Crystal record: CdZn3STe3 (R3m)

CdZn3STe3 was modelled from CdHg3STe3 (R3m; itself made from CdHg3Te4 by substitution) by replacing Hg by Zn.

Our DFT code relaxed the cell in r2SCAN, with our DFT code's soft PAW datasets, plane waves to 500 eV, Gaussian smearing of 0.02 eV. A copy was also relaxed with the hybrid HSE06 (our DFT code) and PBEsol (VASP).

Computing times, on virtual CPUs of a shared AMD EPYC server
Method | k-points | One run
r2SCAN (our DFT code) | 4×4×4 | 43 s on 1 CPU
r2SCAN (VASP) | 4×4×4 | not given
PBEsol (VASP) | 4×4×4 | not given
r2SCAN+rVV10 (our DFT code) | 4×4×4 | 25 s on 1 CPU
MS0 (VASP) | 4×4×4 | not given
B1WC (VASP) | 3×3×3 | not given
HSE06 (our DFT code) | 3×3×3 | 98 s on 1 CPU
One run is the wall time to compute the 8-atom cell from scratch, at fixed geometry with those k-points, plus any analysis of its bands, orbitals and charges, which differs between methods. Semilocal runs correct the energies, forces and stresses of B1WC (VASP) and HSE06 (our DFT code) for a coarse k-mesh, and a single run's time leaves them out.

Spin-orbit coupling is left out of the properties listed below, though the crystal holds Te. The formation energy's elemental references include the S8 molecule. The HSE06 k-mesh is coarse, which can put its gap about 0.1 eV off.

{"space_group": "R3m (No. 160, hexagonal axes)", "abc_angstrom": [8.529, 8.529, 10.536], "angles": [90, 90, 120], "sites": [["S", "3a", 0, 0, 0.738], ["Cd", "3a", 0, 0, 0.9825], ["Te", "9b", 0.1728, 0.3455, 0.0882], ["Zn", "9b", 0.5104, 0.0208, 0.0049]]}

Zn has 1 S at 2.41 and 3 Te at 2.63 to 2.65 Å; Cd has 1 S at 2.58 and 3 Te at 2.78 Å.

At 0 K, r2SCAN finds no imaginary vibration at the zone centre.

Band gap (eV): r2SCAN gives 1.32, HSE06 gives 1.74, PBEsol gives 0.82
Formation energy (eV/atom): r2SCAN gives −0.609, HSE06 gives −0.642, PBEsol gives −0.439
Volume per atom (Å³): r2SCAN gives 27.65, HSE06 gives 28.01, PBEsol gives 27.03
Bulk modulus (GPa): PBEsol gives 53
Harmonic-mean electron mass (m_e): r2SCAN gives 0.126, HSE06 gives 0.134, PBEsol gives 0.087
Harmonic-mean hole mass (m_e): r2SCAN gives 0.26, HSE06 gives 0.27, PBEsol gives 0.19

In r2SCAN the gap is direct; the valence edge is mainly Te p; the conduction edge is mainly Zn s and Te s.